Relaxed structures: VCoNi2Si5

Films of VCoNi2Si5 with (100) faces were cut to different thicknesses. Each has the bulk's composition, and bare surfaces. Indices refer to the conventional cell of the ordered crystal (Imm2). On the tetragonal axes of the simpler crystal in which Co and Ni aren't told apart, (100) is of the type {100}. The in-plane lattice was held at the bulk's, and all atoms relaxed.

VCoNi2Si5 (Imm2), relaxed in PBEsol:
{"group": "Imm2", "cell": {"a": 3.782, "b": 3.791, "c": 16.199}, "sites": [["Co", "2b", 0, 0.5, 0.0004], ["Ni", "2b", 0, 0.5, 0.3329], ["Ni", "2b", 0, 0.5, 0.6678], ["Si", "2a", 0, 0, 0.0827], ["Si", "2a", 0, 0, 0.2527], ["Si", "2a", 0, 0, 0.4184], ["Si", "2a", 0, 0, 0.7484], ["Si", "2a", 0, 0, 0.9159], ["V", "2a", 0, 0, 0.5807]]}

VCoNi2Si5 (Imm2), relaxed in r2SCAN+rVV10:
{"group": "Imm2", "cell": {"a": 3.781, "b": 3.788, "c": 16.181}, "sites": [["Co", "2b", 0, 0.5, 0.0005], ["Ni", "2b", 0, 0.5, 0.3327], ["Ni", "2b", 0, 0.5, 0.6679], ["Si", "2a", 0, 0, 0.0828], ["Si", "2a", 0, 0, 0.2524], ["Si", "2a", 0, 0, 0.418], ["Si", "2a", 0, 0, 0.749], ["Si", "2a", 0, 0, 0.916], ["V", "2a", 0, 0, 0.5806]]}

The (100) surface of VCoNi2Si5 (Imm2), 3.8 Å film, relaxed in r2SCAN:
18
Lattice="16.2035 0 0 0 3.7953 0 0 0 14.8912" pbc="T T F"
Ni 13.451 1.898 6.221
Si 14.937 0 6.273
Si 12.078 0 6.389
V 1.26 0 6.512
Si 9.477 0 6.541
Ni 2.762 1.898 6.578
Si 4.102 0 6.732
Co 8.144 1.898 6.69
Si 6.705 0 6.855
Si 14.806 1.898 8.036
Co 0.042 0 8.201
Si 12.204 1.898 8.159
Ni 10.863 0 8.313
Si 1.376 1.898 8.35
V 9.362 1.898 8.379
Si 3.976 1.898 8.502
Si 6.835 1.898 8.618
Ni 5.349 0 8.671

The (100) surface of VCoNi2Si5 (Imm2), 3.8 Å film, relaxed in PBEsol:
18
Lattice="16.1996 0 0 0 3.791 0 0 0 14.8912" pbc="T T F"
Ni 13.476 1.896 6.206
Si 12.144 0 6.348
Si 14.947 0 6.28
Si 9.412 0 6.517
V 1.283 0 6.581
Co 8.097 1.896 6.649
Ni 2.77 1.896 6.669
Si 4.087 0 6.751
Si 6.683 0 6.828
Si 12.187 1.896 8.14
Si 14.783 1.896 8.063
Ni 10.869 0 8.222
Co 16.197 0 8.242
V 9.382 1.896 8.311
Si 1.312 1.896 8.374
Si 4.044 1.896 8.543
Si 6.847 1.896 8.611
Ni 5.376 0 8.685

The (100) surface of VCoNi2Si5 (Imm2), 3.8 Å film, relaxed in r2SCAN+rVV10:
18
Lattice="16.1799 0 0 0 3.7884 0 0 0 14.8912" pbc="T T F"
Ni 13.432 1.894 6.223
Si 14.915 0 6.277
Si 12.061 0 6.386
V 1.26 0 6.516
Si 9.463 0 6.537
Ni 2.758 1.894 6.582
Si 4.096 0 6.727
Co 8.13 1.894 6.685
Si 6.694 0 6.85
Si 14.784 1.894 8.041
Co 0.04 0 8.206
Si 12.186 1.894 8.164
Ni 10.848 0 8.309
Si 1.373 1.894 8.354
V 9.35 1.894 8.375
Si 3.971 1.894 8.505
Si 6.825 1.894 8.615
Ni 5.342 0 8.668

The (100) surface of VCoNi2Si5 (Imm2), 5.7 Å film, relaxed in r2SCAN:
27
Lattice="16.2035 0 0 0 3.7953 0 0 0 16.7824" pbc="T T F"
Si 12.13 0 6.418
V 1.258 0 6.49
Si 3.97 0 6.542
Si 6.793 0 6.525
Si 9.514 0 6.514
Si 14.866 0 6.473
Ni 2.686 1.898 6.632
Co 8.136 1.898 6.561
Ni 13.476 1.898 6.563
Co 0.034 0 8.391
Ni 5.428 0 8.391
Ni 10.872 0 8.391
Si 1.299 1.898 8.391
Si 4.122 1.898 8.391
Si 6.797 1.898 8.391
V 9.433 1.898 8.391
Si 12.132 1.898 8.391
Si 14.872 1.898 8.391
Ni 2.686 1.898 10.15
Si 3.97 0 10.241
Co 8.136 1.898 10.222
Ni 13.476 1.898 10.219
V 1.258 0 10.292
Si 6.793 0 10.257
Si 9.514 0 10.269
Si 14.866 0 10.309
Si 12.13 0 10.364

The (100) surface of VCoNi2Si5 (Imm2), 5.7 Å film, relaxed in PBEsol:
27
Lattice="16.1996 0 0 0 3.791 0 0 0 16.7824" pbc="T T F"
Si 12.133 0 6.409
V 1.253 0 6.51
Si 6.802 0 6.528
Si 9.505 0 6.529
Si 14.864 0 6.455
Si 3.954 0 6.553
Ni 2.68 1.896 6.634
Co 8.139 1.896 6.56
Ni 13.477 1.896 6.556
Co 0.017 0 8.391
Ni 5.431 0 8.391
Ni 10.882 0 8.391
Si 1.294 1.896 8.391
Si 4.12 1.896 8.391
Si 6.805 1.896 8.391
V 9.445 1.896 8.391
Si 12.135 1.896 8.391
Si 14.856 1.896 8.391
Ni 2.68 1.896 10.149
Si 3.954 0 10.229
Co 8.139 1.896 10.222
Ni 13.477 1.896 10.226
V 1.253 0 10.272
Si 6.802 0 10.255
Si 9.505 0 10.253
Si 14.864 0 10.327
Si 12.133 0 10.374

The (100) surface of VCoNi2Si5 (Imm2), 5.7 Å film, relaxed in r2SCAN+rVV10:
27
Lattice="16.1799 0 0 0 3.7884 0 0 0 16.7824" pbc="T T F"
Si 12.106 0 6.419
V 1.259 0 6.491
Si 3.974 0 6.537
Si 6.773 0 6.521
Si 9.499 0 6.513
Si 14.85 0 6.473
Ni 2.686 1.894 6.631
Co 8.12 1.894 6.56
Ni 13.456 1.894 6.566
Co 0.039 0 8.391
Ni 5.421 0 8.391
Ni 10.851 0 8.391
Si 1.304 1.894 8.391
Si 4.115 1.894 8.391
Si 6.786 1.894 8.391
V 9.414 1.894 8.391
Si 12.112 1.894 8.391
Si 14.852 1.894 8.391
Si 3.974 0 10.246
Ni 2.686 1.894 10.152
Co 8.12 1.894 10.222
Ni 13.456 1.894 10.216
V 1.259 0 10.291
Si 6.773 0 10.261
Si 9.499 0 10.269
Si 14.85 0 10.309
Si 12.106 0 10.363

The (100) surface of VCoNi2Si5 (Imm2), 7.6 Å film, relaxed in r2SCAN:
36
Lattice="16.2035 0 0 0 3.7953 0 0 0 18.6736" pbc="T T F"
Si 12.032 0 6.403
Si 14.952 0 6.376
Ni 13.448 1.898 6.434
V 1.341 0 6.531
Si 9.489 0 6.454
Si 4.105 0 6.582
Si 6.65 0 6.594
Co 8.101 1.898 6.554
Ni 2.777 1.898 6.667
Si 14.888 1.898 8.192
V 9.376 1.898 8.319
Si 12.097 1.898 8.254
Co 0.021 0 8.367
Ni 10.787 0 8.409
Si 1.335 1.898 8.385
Si 6.775 1.898 8.411
Si 4.126 1.898 8.467
Ni 5.431 0 8.614
Ni 13.533 1.898 10.059
Si 12.227 0 10.207
Si 9.437 0 10.288
Si 14.876 0 10.263
Ni 2.686 1.898 10.264
Co 8.122 1.898 10.307
V 1.274 0 10.355
Si 3.995 0 10.419
Si 6.786 0 10.482
Ni 10.878 0 12.007
Co -0.001 0 12.119
V 9.443 1.898 12.143
Si 12.207 1.898 12.091
Si 14.752 1.898 12.079
Ni 5.347 0 12.239
Si 1.387 1.898 12.22
Si 3.93 1.898 12.271
Si 6.85 1.898 12.298

The (100) surface of VCoNi2Si5 (Imm2), 7.6 Å film, relaxed in PBEsol:
36
Lattice="16.1996 0 0 0 3.791 0 0 0 18.6736" pbc="T T F"
Si 12.044 0 6.407
Si 14.938 0 6.373
Ni 13.445 1.896 6.449
V 1.338 0 6.541
Si 9.471 0 6.476
Si 4.094 0 6.579
Si 6.662 0 6.583
Co 8.102 1.896 6.556
Ni 2.772 1.896 6.659
Si 14.881 1.896 8.206
V 9.378 1.896 8.33
Si 12.088 1.896 8.269
Co 0.019 0 8.36
Ni 10.786 0 8.416
Si 1.337 1.896 8.383
Si 6.783 1.896 8.413
Si 4.125 1.896 8.457
Ni 5.432 0 8.601
Ni 13.532 1.896 10.073
Si 12.225 0 10.217
V 1.278 0 10.343
Si 9.437 0 10.291
Si 14.883 0 10.261
Ni 2.686 1.896 10.258
Co 8.119 1.896 10.313
Si 3.988 0 10.405
Si 6.781 0 10.468
Ni 10.872 0 12.014
Co 0.002 0 12.117
V 9.438 1.896 12.133
Si 12.194 1.896 12.095
Si 14.762 1.896 12.09
Ni 5.345 0 12.225
Si 1.372 1.896 12.197
Si 3.945 1.896 12.267
Si 6.839 1.896 12.3

The (100) surface of VCoNi2Si5 (Imm2), 7.6 Å film, relaxed in r2SCAN+rVV10:
36
Lattice="16.1799 0 0 0 3.7884 0 0 0 18.6736" pbc="T T F"
Si 12.014 0 6.404
Si 14.93 0 6.378
Ni 13.428 1.894 6.438
V 1.339 0 6.531
Si 9.475 0 6.455
Si 4.099 0 6.583
Si 6.641 0 6.594
Co 8.089 1.894 6.557
Ni 2.772 1.894 6.668
Si 14.866 1.894 8.196
V 9.363 1.894 8.322
Si 12.079 1.894 8.258
Co 0.022 0 8.368
Ni 10.771 0 8.41
Si 1.335 1.894 8.387
Si 6.766 1.894 8.413
Si 4.118 1.894 8.467
Ni 5.423 0 8.613
Ni 13.512 1.894 10.06
Si 12.207 0 10.206
Si 9.425 0 10.287
Si 14.856 0 10.26
Ni 2.681 1.894 10.263
Co 8.112 1.894 10.305
V 1.273 0 10.352
Si 3.989 0 10.416
Si 6.776 0 10.477
Ni 10.862 0 12.006
Co -0.001 0 12.116
V 9.429 1.894 12.143
Si 12.189 1.894 12.091
Si 14.731 1.894 12.079
Ni 5.338 0 12.235
Si 1.385 1.894 12.219
Si 3.924 1.894 12.27
Si 6.84 1.894 12.295
